Relaxed structures from a DFT study of C on F's site in MgF2 (P42/mnm)

They can include metastable forms and reference structures, such as a clean host or a free molecule. Learned potentials proposed many of the starting structures, and made any amorphous part.

A periodic cell (CF51Mg26, charge +2, atomic moments summing to 0.6 μB), relaxed in r2SCAN:
78
Lattice="9.2388 0 -3.0447 0 4.6194 -9.1341 4.6194 9.2388 0" pbc="T T T"
F 8.385 5.551 -10.714
Mg 6.923 6.914 -10.651
F 10.126 8.25 -10.724
F 10.113 12.962 -10.672
F 8.34 10.172 -10.608
Mg 11.523 11.508 -10.629
F 7.814 7.851 -9.154
Mg 4.69 4.572 -9.076
Mg 9.261 4.607 -9.143
F 5.977 6.036 -9.149
F 10.685 6.008 -9.139
Mg 9.252 9.203 -9.128
F 10.67 10.588 -9.119
F 6.059 10.704 -9.135
F 7.856 12.514 -9.148
F 12.443 12.476 -9.148
Mg 4.795 9.296 -9.016
F 3.333 7.969 -8.895
F 0.947 3.767 -7.663
F 3.694 5.558 -7.653
F 8.325 5.556 -7.671
F 5.548 3.701 -7.585
Mg 11.53 6.884 -7.569
Mg 6.939 6.952 -7.613
F 10.13 8.273 -7.607
F 3.776 10.208 -7.57
F 8.35 10.171 -7.631
Mg 11.559 11.536 -7.6
Mg 6.98 11.59 -7.618
Mg 2.425 7.034 -7.459
F 5.595 8.377 -7.517
F 13.032 10.21 -7.519
F 7.791 3.228 -6.085
F 3.241 3.291 -6.123
Mg 4.644 4.66 -6.098
Mg 9.086 4.667 -6.12
F 6.019 6.054 -6.097
F 7.843 7.859 -6.091
Mg 9.225 9.25 -6.123
F 10.668 10.586 -6.085
F 6.064 10.701 -6.071
F 10.651 5.897 -6.048
F 3.251 7.91 -5.959
Mg 4.664 9.311 -6.025
Mg 6.916 2.291 -4.574
Mg 2.393 2.391 -4.627
F 5.55 3.706 -4.607
F 9.931 3.772 -4.565
F 3.758 5.561 -4.555
F 8.271 5.598 -4.564
Mg 11.468 6.905 -4.557
Mg 6.913 6.994 -4.577
F 10.127 8.293 -4.615
F 8.337 10.176 -4.563
F 8.368 0.911 -4.53
F 0.89 3.673 -4.514
F 5.551 8.394 -4.499
F 3.272 3.312 -3.137
Mg 4.765 4.647 -3.108
F 12.374 7.77 -3.051
Mg 9.285 9.185 -3.128
F 5.988 1.382 -3.027
F 7.744 3.243 -3.034
Mg 9.078 4.658 -3.019
F 10.642 5.906 -3.05
F 6.047 6.062 -3.019
F 3.183 7.76 -2.991
F 7.846 7.873 -3.036
Mg 4.523 9.136 -3.005
Mg 13.746 9.103 -3.048
F 1.65 1.182 -2.76
F 3.508 0.845 -1.554
F 5.49 3.719 -1.496
F 3.573 5.333 -1.483
Mg 6.973 6.962 -1.515
F 5.459 8.252 -1.496
C 2.162 1.401 -1.415
Mg 2.527 3.633 -1.428

A periodic cell (CF51Mg26, charge +2, atomic moments summing to 0.6 μB), relaxed in r2SCAN:
78
Lattice="9.2388 0 -3.0447 0 4.6194 -9.1341 4.6194 9.2388 0" pbc="T T T"
F 8.387 5.51 -10.739
Mg 6.926 6.876 -10.676
F 10.134 8.217 -10.744
Mg 11.526 11.479 -10.652
F 10.112 12.941 -10.691
F 8.335 10.124 -10.631
Mg 9.26 4.569 -9.167
F 5.974 6.002 -9.172
F 7.818 7.807 -9.176
F 6.056 10.661 -9.158
F 12.448 12.436 -9.167
F 7.864 12.46 -9.167
Mg 4.689 4.531 -9.091
Mg 9.251 9.167 -9.15
F 10.662 10.562 -9.141
Mg 4.792 9.256 -9.032
F 3.346 7.908 -8.92
F 0.955 3.729 -7.682
F 3.689 5.511 -7.67
F 8.319 5.508 -7.693
F 5.559 3.67 -7.603
Mg 6.939 6.912 -7.634
F 10.136 8.242 -7.634
F 8.344 10.123 -7.649
F 3.767 10.161 -7.591
Mg 6.979 11.545 -7.645
Mg 11.56 11.496 -7.62
Mg 2.421 6.99 -7.484
F 5.602 8.344 -7.536
F 13.024 10.164 -7.544
F 3.25 3.244 -6.152
F 7.805 3.181 -6.103
Mg 4.645 4.622 -6.118
Mg 9.093 4.629 -6.139
F 10.632 5.884 -6.076
F 1.441 5.971 -6.116
F 6.013 6.022 -6.115
F 7.853 7.809 -6.112
Mg 9.226 9.207 -6.142
F 10.657 10.556 -6.107
F 6.055 10.669 -6.094
F 3.256 7.858 -5.983
Mg 4.66 9.268 -6.047
Mg 2.396 2.358 -4.66
Mg 6.916 2.249 -4.595
F 5.556 3.671 -4.631
F 9.959 3.751 -4.587
F 3.742 5.504 -4.571
F 8.265 5.549 -4.583
Mg 11.467 6.866 -4.572
Mg 6.915 6.955 -4.596
F 10.133 8.265 -4.632
F 8.315 10.126 -4.58
F 12.972 10.098 -4.554
F 0.903 3.642 -4.534
Mg 2.287 6.845 -4.546
F 5.558 8.364 -4.519
F 3.284 3.236 -3.15
F 7.754 3.198 -3.06
Mg 4.765 4.603 -3.131
F 10.623 5.897 -3.058
F 12.39 7.732 -3.071
F 7.849 7.831 -3.054
Mg 9.28 9.151 -3.149
F 5.966 1.36 -3.047
Mg 9.088 4.618 -3.041
F 6.046 6.018 -3.045
F 3.18 7.713 -3.014
Mg 4.514 9.091 -3.028
F 1.598 1.161 -2.713
F 3.46 0.79 -1.528
F 5.486 3.684 -1.516
F 3.554 5.272 -1.51
Mg 6.972 6.916 -1.539
F 5.453 8.191 -1.531
C 2.098 1.316 -1.361
Mg 2.542 3.559 -1.449
Mg 4.529 9.072 -0.034

A periodic cell (CF51Mg26, charge +1, atomic moments summing to 1.2 μB), relaxed in r2SCAN:
78
Lattice="9.2388 0 -3.0447 0 4.6194 -9.1341 4.6194 9.2388 0" pbc="T T T"
Mg 8.827 4.629 -11.992
F 10.154 8.203 -10.672
F 8.378 10.044 -10.653
F 10.153 12.92 -10.66
Mg 6.876 6.983 -10.615
Mg 11.494 11.468 -10.626
F 8.271 5.601 -10.492
F 5.982 10.706 -9.188
F 12.428 12.452 -9.15
Mg 4.645 4.633 -9.145
Mg 9.239 4.606 -9.064
F 10.669 5.996 -9.127
F 5.992 6.054 -9.107
F 3.181 7.788 -9.129
F 7.817 7.854 -9.102
Mg 4.601 9.242 -9.131
Mg 9.263 9.168 -9.108
F 10.617 10.592 -9.111
F 7.914 12.412 -9.13
F 12.918 10.168 -7.654
F 5.544 3.733 -7.609
F 3.73 5.527 -7.612
F 8.313 5.519 -7.574
Mg 6.925 6.931 -7.586
F 5.524 8.341 -7.622
F 10.17 8.309 -7.58
F 3.685 10.115 -7.612
F 8.308 10.134 -7.629
Mg 6.907 11.565 -7.627
Mg 11.523 11.562 -7.616
F 5.401 12.918 -7.612
Mg 2.397 6.929 -7.537
F 3.214 3.243 -6.127
F 7.855 3.178 -6.077
Mg 4.638 4.622 -6.085
Mg 9.222 4.602 -6.072
F 6.011 6.044 -6.059
F 10.634 5.992 -6.104
F 7.834 7.845 -6.068
Mg 4.642 9.246 -6.093
Mg 9.224 9.246 -6.098
F 6.019 10.649 -6.112
F 10.626 10.645 -6.088
F 3.247 7.849 -6.045
Mg 2.331 2.317 -4.619
Mg 6.905 2.316 -4.57
F 10.17 3.667 -4.575
F 3.737 5.556 -4.574
Mg 11.487 6.863 -4.577
F 10.149 8.307 -4.588
F 12.894 10.071 -4.554
F 8.351 10.157 -4.564
F 0.909 3.694 -4.546
F 5.563 3.748 -4.548
F 8.311 5.499 -4.532
Mg 2.334 6.926 -4.537
Mg 6.934 6.947 -4.549
F 5.539 8.37 -4.524
F 1.407 1.431 -3.097
F 3.265 3.269 -3.142
Mg 9.257 4.537 -3.053
Mg 4.636 4.682 -3.055
Mg 9.282 9.224 -3.069
Mg 4.564 9.346 -3.104
F 6.103 1.346 -3.032
F 7.855 3.161 -3.037
F 10.607 5.957 -3.035
F 5.999 6.122 -2.967
F 12.376 7.736 -3.049
F 3.298 7.817 -2.979
F 7.855 7.843 -3.006
F 3.841 0.991 -1.593
Mg 2.431 2.396 -1.646
F 5.508 3.742 -1.532
F 3.662 5.488 -1.516
Mg 7.094 6.834 -1.499
F 5.874 8.757 -1.279
C 1.581 0.698 -0.44

A periodic cell (CF51Mg26, atomic moments summing to 1.6 μB), relaxed in r2SCAN:
78
Lattice="9.2388 0 -3.0447 0 4.6194 -9.1341 4.6194 9.2388 0" pbc="T T T"
F 8.241 5.425 -10.63
Mg 6.943 6.914 -10.645
F 10.246 8.417 -10.588
F 8.343 10.129 -10.646
Mg 11.527 11.501 -10.619
F 10.166 12.946 -10.638
Mg 4.641 4.63 -9.12
Mg 9.261 4.618 -9.133
F 6.016 6.043 -9.115
F 10.666 6.037 -9.114
C 1.185 6.178 -9.132
F 3.305 7.84 -9.123
F 7.879 7.817 -9.134
Mg 9.249 9.246 -9.107
Mg 4.665 9.255 -9.12
F 6.045 10.649 -9.128
F 10.632 10.654 -9.083
F 12.487 12.425 -9.12
F 7.868 12.463 -9.126
F 5.567 3.727 -7.6
F 3.742 5.545 -7.59
F 8.332 5.514 -7.614
Mg 6.953 6.931 -7.602
F 5.573 8.349 -7.593
F 10.178 8.337 -7.595
F 3.718 10.122 -7.588
F 8.331 10.14 -7.595
F 12.98 10.149 -7.587
Mg 6.958 11.558 -7.61
Mg 11.578 11.551 -7.587
F 5.519 12.909 -7.605
Mg 2.419 7.011 -7.527
F 3.25 3.228 -6.094
F 7.885 3.196 -6.062
Mg 4.654 4.624 -6.078
Mg 9.248 4.624 -6.096
F 6.043 6.032 -6.078
F 10.631 6.032 -6.107
F 7.877 7.828 -6.081
Mg 9.264 9.238 -6.078
Mg 4.67 9.257 -6.061
F 6.049 10.652 -6.089
F 10.637 10.655 -6.082
F 3.295 7.854 -6.017
Mg 2.336 2.314 -4.581
Mg 6.947 2.292 -4.555
F 0.939 3.716 -4.569
F 5.581 3.723 -4.567
F 10.252 3.804 -4.615
F 3.741 5.533 -4.56
F 8.344 5.508 -4.552
Mg 6.967 6.928 -4.557
Mg 11.529 6.878 -4.571
F 10.169 8.32 -4.558
F 12.863 10.041 -4.572
F 8.348 10.142 -4.561
Mg 2.337 6.933 -4.543
F 5.583 8.346 -4.544
F 3.297 3.232 -3.102
F 1.435 1.422 -3.048
F 6.018 1.406 -3.035
F 7.87 3.194 -3.031
Mg 4.676 4.638 -3.049
Mg 9.279 4.572 -3.035
F 6.053 6.03 -3.035
F 10.622 6.002 -3.028
F 12.418 7.723 -3.029
F 3.252 7.807 -3.021
F 7.869 7.839 -3.031
Mg 13.738 9.072 -3.036
Mg 4.651 9.237 -3.024
Mg 9.264 9.229 -3.037
Mg 2.423 2.394 -1.586
F 3.742 0.926 -1.522
F 5.565 3.72 -1.517
F 3.719 5.499 -1.522
Mg 6.968 6.927 -1.516
F 5.526 8.287 -1.508

A periodic cell (CF51Mg26, charge -3), relaxed in r2SCAN:
78
Lattice="9.2388 0 -3.0447 0 4.6194 -9.1341 4.6194 9.2388 0" pbc="T T T"
Mg 7.547 6.918 -10.851
F 8.393 10.173 -10.595
Mg 11.548 11.536 -10.624
F 10.156 12.972 -10.632
F 7.96 5.076 -10.391
F 10.509 8.725 -10.373
Mg 4.607 9.149 -9.153
Mg 9.255 4.525 -9.124
Mg 4.594 4.689 -9.125
F 10.579 6.003 -9.064
F 3.235 7.756 -9.103
F 7.988 7.811 -9.112
Mg 9.282 9.341 -9.071
F 6.032 10.613 -9.138
F 7.875 12.422 -9.109
F 5.939 6.068 -9.037
F 10.572 10.824 -9.026
F 12.599 12.248 -9.025
Mg 1.974 6.915 -7.72
Mg 6.942 6.925 -7.654
F 5.578 3.783 -7.608
F 3.575 5.464 -7.6
F 8.299 5.472 -7.624
F 5.61 8.377 -7.597
F 10.255 8.407 -7.599
F 12.915 10.021 -7.617
F 3.726 10.114 -7.616
F 8.298 10.117 -7.556
Mg 6.91 11.524 -7.617
F 5.536 12.911 -7.62
Mg 11.571 11.55 -7.513
F 10.574 6.2 -6.187
F 3.221 3.178 -6.115
F 8.006 3.185 -6.083
Mg 4.611 4.62 -6.101
Mg 9.303 4.708 -6.132
F 6.024 6.05 -6.095
F 3.325 7.72 -6.107
F 7.912 7.815 -6.122
Mg 4.616 9.199 -6.106
Mg 9.326 9.235 -6.057
F 6.01 10.637 -6.065
F 10.606 10.679 -6.115
F 10.531 4.107 -4.827
F 12.631 9.691 -4.836
F 5.538 3.689 -4.692
F 0.996 3.73 -4.57
F 3.698 5.426 -4.552
F 8.412 5.556 -4.627
Mg 2.374 6.907 -4.626
Mg 7.015 6.896 -4.573
Mg 11.583 6.859 -4.587
F 5.617 8.312 -4.618
F 8.352 10.103 -4.568
Mg 2.371 2.298 -4.543
F 10.195 8.322 -4.53
Mg 7.543 2.276 -4.372
Mg 9.145 0.054 -3.059
F 1.358 1.369 -3.134
F 3.334 3.096 -3.064
F 7.428 3.778 -3.065
F 6.02 6.062 -3.069
F 3.371 7.628 -3.122
F 7.893 7.85 -3.05
Mg 4.671 9.115 -3.075
F 6.186 1.437 -3.047
C 9.559 2.097 -3.045
Mg 9.437 4.315 -3.037
Mg 4.79 4.451 -3.046
F 10.643 6.025 -3.031
F 12.507 7.72 -3.043
Mg 9.33 9.336 -3.009
F 3.755 5.465 -1.555
F 3.618 0.873 -1.518
Mg 6.982 6.897 -1.534
F 5.587 8.296 -1.518
Mg 1.994 2.294 -1.416
F 5.571 3.663 -1.43

A periodic cell (CF51Mg26, charge -3), relaxed in r2SCAN:
78
Lattice="9.2388 0 -3.0447 0 4.6194 -9.1341 4.6194 9.2388 0" pbc="T T T"
Mg 7.124 6.924 -10.698
F 8.366 10.163 -10.583
Mg 11.517 11.516 -10.604
F 10.139 12.965 -10.623
F 7.95 5.151 -10.404
F 10.463 8.672 -10.357
Mg 9.214 4.545 -9.121
Mg 4.571 4.673 -9.125
F 10.545 6.009 -9.08
F 5.939 6.093 -9.087
F 3.255 7.758 -9.097
F 7.918 7.815 -9.088
Mg 4.576 9.169 -9.126
Mg 9.246 9.322 -9.064
F 6.007 10.598 -9.129
F 7.851 12.412 -9.103
F 10.546 10.803 -9.012
F 12.549 12.276 -9.021
Mg 1.961 6.879 -7.76
F 5.569 3.804 -7.611
F 3.575 5.463 -7.604
F 8.259 5.464 -7.604
Mg 6.918 6.923 -7.616
F 5.585 8.37 -7.586
F 10.214 8.393 -7.596
F 12.893 10.022 -7.6
F 3.699 10.107 -7.587
F 8.255 10.1 -7.552
Mg 6.882 11.521 -7.611
F 5.503 12.904 -7.597
Mg 11.548 11.546 -7.489
F 10.527 6.208 -6.189
F 3.202 3.17 -6.119
Mg 4.581 4.617 -6.09
Mg 9.281 4.69 -6.114
F 5.989 6.05 -6.09
F 3.309 7.714 -6.095
F 7.889 7.793 -6.097
Mg 4.593 9.184 -6.077
Mg 9.299 9.226 -6.053
F 5.982 10.626 -6.069
F 10.549 10.671 -6.135
F 7.992 3.158 -6.047
F 10.553 4.138 -4.83
F 12.574 9.64 -4.808
F 5.499 3.727 -4.667
Mg 2.344 2.292 -4.559
F 0.968 3.733 -4.574
F 3.636 5.417 -4.551
F 8.37 5.507 -4.596
Mg 2.335 6.911 -4.63
Mg 6.986 6.869 -4.555
Mg 11.555 6.852 -4.58
F 5.595 8.292 -4.596
F 8.318 10.087 -4.572
F 10.158 8.294 -4.526
Mg 7.713 2.235 -4.277
F 5.975 10.586 -3.167
C 9.642 2.055 -3.141
F 3.304 3.08 -3.058
Mg 4.727 4.468 -3.052
F 6.002 6.029 -3.05
F 3.346 7.609 -3.121
Mg 9.138 0.048 -3.036
F 6.117 1.411 -3.036
F 7.42 3.698 -2.977
Mg 9.435 4.252 -3.007
F 10.624 6.007 -3.011
F 12.482 7.706 -3.013
F 7.869 7.824 -3.041
Mg 4.648 9.113 -3.049
Mg 9.29 9.296 -3.024
F 3.635 0.868 -1.528
Mg 2.036 2.302 -1.462
F 3.741 5.464 -1.545
Mg 6.958 6.884 -1.524
F 5.552 8.252 -1.513
F 5.521 3.639 -1.421

A periodic cell (CF51Mg26, charge +3), relaxed in r2SCAN:
78
Lattice="9.2388 0 -3.0447 0 4.6194 -9.1341 4.6194 9.2388 0" pbc="T T T"
C 10.309 6.555 -10.905
F 10.121 7.867 -10.767
Mg 6.827 6.986 -10.665
F 8.363 10.065 -10.669
Mg 11.465 11.458 -10.666
F 10.195 12.959 -10.675
F 8.306 5.544 -10.598
F 10.582 6.168 -9.651
Mg 4.642 4.464 -9.164
F 7.891 7.824 -9.195
Mg 4.604 9.425 -9.202
Mg 9.127 4.376 -9.13
F 3.358 7.783 -9.093
F 10.599 10.559 -9.133
F 6.02 10.711 -9.139
F 7.934 12.314 -9.139
F 12.405 12.312 -9.148
F 5.822 6.18 -8.984
Mg 9.111 9.353 -9.013
F 8.384 5.491 -7.71
F 10.163 8.31 -7.67
F 5.607 3.699 -7.62
F 0.908 3.751 -7.625
F 3.643 5.276 -7.638
Mg 4.303 6.996 -7.594
Mg 7.144 6.959 -7.627
F 5.569 8.426 -7.63
F 3.674 10.112 -7.613
Mg 11.531 11.489 -7.571
Mg 6.938 11.577 -7.598
F 8.257 10.113 -7.503
F 12.92 10.132 -7.531
F 5.793 6.196 -6.303
F 10.66 6.066 -6.17
F 3.269 3.158 -6.08
F 7.894 3.198 -6.104
Mg 4.659 4.471 -6.072
Mg 9.304 4.598 -6.138
F 3.388 7.825 -6.106
F 7.869 7.827 -6.088
F 5.971 10.758 -6.083
Mg 9.261 9.234 -6.031
Mg 4.623 9.423 -6.014
F 10.631 10.639 -6.047
F 8.232 5.545 -4.739
F 3.701 5.558 -4.662
Mg 2.354 2.307 -4.563
Mg 6.958 2.31 -4.557
F 0.989 3.761 -4.623
F 5.623 3.776 -4.553
Mg 11.497 6.916 -4.571
Mg 6.9 7.013 -4.578
F 5.56 8.428 -4.559
F 8.403 0.957 -4.467
F 10.177 3.722 -4.518
Mg 2.482 7.096 -4.482
F 10.157 8.323 -4.541
F 8.306 10.116 -4.537
Mg 9.062 4.739 -3.211
F 3.3 3.266 -3.105
Mg 4.637 4.69 -3.087
F 10.578 5.943 -3.053
F 6.011 6.088 -3.066
F 6.002 1.422 -3.02
F 1.437 1.495 -2.988
F 7.854 3.224 -3.015
F 12.423 7.734 -3.016
F 7.889 7.796 -3.039
Mg 13.734 9.111 -3.031
Mg 9.231 9.247 -3.035
Mg 4.695 9.313 -2.978
F 3.299 7.896 -2.938
Mg 2.462 2.446 -1.587
F 3.649 5.536 -1.578
F 5.52 3.801 -1.513
Mg 6.948 6.945 -1.534
F 3.677 0.892 -1.447
F 5.629 8.442 -1.433

A periodic cell (CF51Mg26, charge +2, atomic moments summing to 0.6 μB), relaxed in r2SCAN:
78
Lattice="9.2388 0 -3.0447 0 4.6194 -9.1341 4.6194 9.2388 0" pbc="T T T"
Mg 13.736 13.762 -12.137
C 10.606 6.751 -10.731
Mg 6.872 6.938 -10.666
F 8.372 10.102 -10.662
Mg 11.501 11.445 -10.662
F 10.178 12.907 -10.708
F 8.203 5.439 -10.643
F 10.042 8.089 -10.61
F 10.399 6.254 -9.389
F 3.316 7.962 -9.357
Mg 4.719 4.5 -9.17
Mg 9.121 4.494 -9.154
Mg 4.672 9.414 -9.247
F 12.45 12.318 -9.158
F 7.928 12.406 -9.156
F 5.963 6.04 -9.119
F 7.792 7.848 -9.129
F 10.64 10.524 -9.136
F 6.078 10.694 -9.118
Mg 9.138 9.277 -9.039
F 8.344 5.498 -7.661
Mg 3.59 7.179 -7.676
F 5.615 3.642 -7.629
F 0.953 3.797 -7.622
F 3.823 5.351 -7.625
Mg 6.975 6.891 -7.618
F 5.331 8.188 -7.636
F 10.133 8.306 -7.607
F 3.706 10.061 -7.625
Mg 11.558 11.467 -7.585
Mg 6.988 11.627 -7.617
F 8.315 10.169 -7.546
F 12.994 10.164 -7.537
F 3.281 3.219 -6.092
F 7.869 3.198 -6.096
Mg 4.732 4.519 -6.08
Mg 9.263 4.591 -6.128
F 5.989 6.049 -6.12
F 10.659 6.012 -6.131
F 7.807 7.866 -6.133
Mg 9.242 9.233 -6.052
F 6.029 10.711 -6.14
F 3.294 7.921 -5.96
Mg 4.674 9.37 -6.008
F 10.665 10.601 -6.05
F 8.322 5.546 -4.654
F 3.706 5.562 -4.662
Mg 2.347 2.331 -4.61
Mg 6.962 2.295 -4.558
F 0.956 3.757 -4.639
Mg 11.502 6.907 -4.565
Mg 6.938 6.968 -4.59
F 8.317 10.144 -4.556
F 8.43 0.957 -4.484
F 5.61 3.733 -4.545
F 10.142 3.656 -4.549
Mg 2.391 7.025 -4.476
F 10.13 8.298 -4.549
F 5.579 8.391 -4.549
F 3.273 3.285 -3.14
Mg 4.654 4.686 -3.104
Mg 9.139 4.654 -3.139
F 10.638 5.9 -3.051
F 6.042 6.077 -3.056
F 7.868 7.837 -3.051
F 5.999 1.406 -3.047
F 1.444 1.455 -3.049
F 7.86 3.196 -3.021
F 12.449 7.721 -3.024
F 3.254 7.895 -2.961
Mg 4.69 9.266 -2.986
Mg 9.229 9.252 -3.043
Mg 2.418 2.414 -1.657
F 5.57 3.794 -1.558
F 3.732 5.604 -1.608
F 3.674 0.906 -1.452
Mg 6.977 6.954 -1.538
F 5.621 8.432 -1.421

A periodic cell (CF51Mg26, charge +5), relaxed in r2SCAN:
78
Lattice="9.2388 0 -3.0447 0 4.6194 -9.1341 4.6194 9.2388 0" pbc="T T T"
F 10.046 12.819 -10.761
Mg 6.827 6.846 -10.673
F 9.89 8.056 -10.686
Mg 11.406 11.506 -10.685
F 8.363 5.349 -10.614
Mg 11.613 8.719 -10.624
F 8.29 10.136 -10.604
Mg 4.694 4.475 -9.27
F 10.769 10.218 -9.296
F 7.709 7.781 -9.184
Mg 4.701 9.193 -9.242
F 5.967 10.642 -9.231
F 6.069 5.852 -9.05
F 3.169 7.89 -9.1
Mg 9.139 9.047 -9.148
F 12.166 12.35 -9.123
F 7.831 12.413 -9.098
Mg 8.665 4.566 -8.891
F 1.505 4.683 -8.135
Mg 7.091 11.149 -7.83
F 10.164 8.111 -7.686
F 5.322 3.62 -7.584
F 3.353 5.698 -7.574
Mg 6.924 7.03 -7.591
F 5.566 8.428 -7.645
F 3.727 10.103 -7.611
F 8.562 10.077 -7.613
F 13.082 10.221 -7.616
Mg 11.483 11.346 -7.589
F 8.325 5.665 -7.451
C 2.3 5.033 -7.126
F 2.744 3.906 -6.52
F 1.595 5.752 -6.257
F 10.759 5.897 -6.181
F 6.122 10.816 -6.22
F 7.589 3.355 -6.139
F 6.06 6.175 -6.098
F 7.806 7.947 -6.098
F 3.261 7.957 -6.058
Mg 9.347 9.091 -6.07
F 10.704 10.482 -6.071
Mg 9.253 4.594 -6.036
Mg 4.796 9.285 -6.043
Mg 5.211 4.569 -5.932
F 3.825 5.494 -4.773
F 8.396 1.051 -4.667
F 0.732 3.668 -4.694
Mg 6.891 2.239 -4.568
F 8.365 5.572 -4.561
Mg 11.476 6.753 -4.57
Mg 7.004 7.011 -4.553
F 8.344 10.23 -4.641
Mg 2.164 2.207 -4.477
F 5.43 3.49 -4.456
F 10.066 3.59 -4.522
Mg 2.541 7.006 -4.469
F 10.081 8.146 -4.521
F 5.596 8.39 -4.54
F 3.092 3.331 -3.192
Mg 13.365 9.18 -3.216
Mg 4.585 4.623 -3.072
F 6.011 5.998 -3.11
Mg 9.17 9.252 -3.102
F 6.151 1.154 -3.049
F 7.711 3.144 -3.038
Mg 9.022 4.541 -3.046
F 12.349 7.648 -3.026
F 7.762 7.924 -3.011
Mg 4.69 9.234 -3.025
F 1.467 1.366 -2.92
F 10.731 5.618 -2.889
F 3.264 7.857 -2.913
Mg 2.446 2.465 -1.596
F 5.404 3.554 -1.589
Mg 6.871 6.96 -1.592
F 3.698 5.462 -1.538
F 3.733 0.963 -1.448
F 5.467 8.398 -1.361
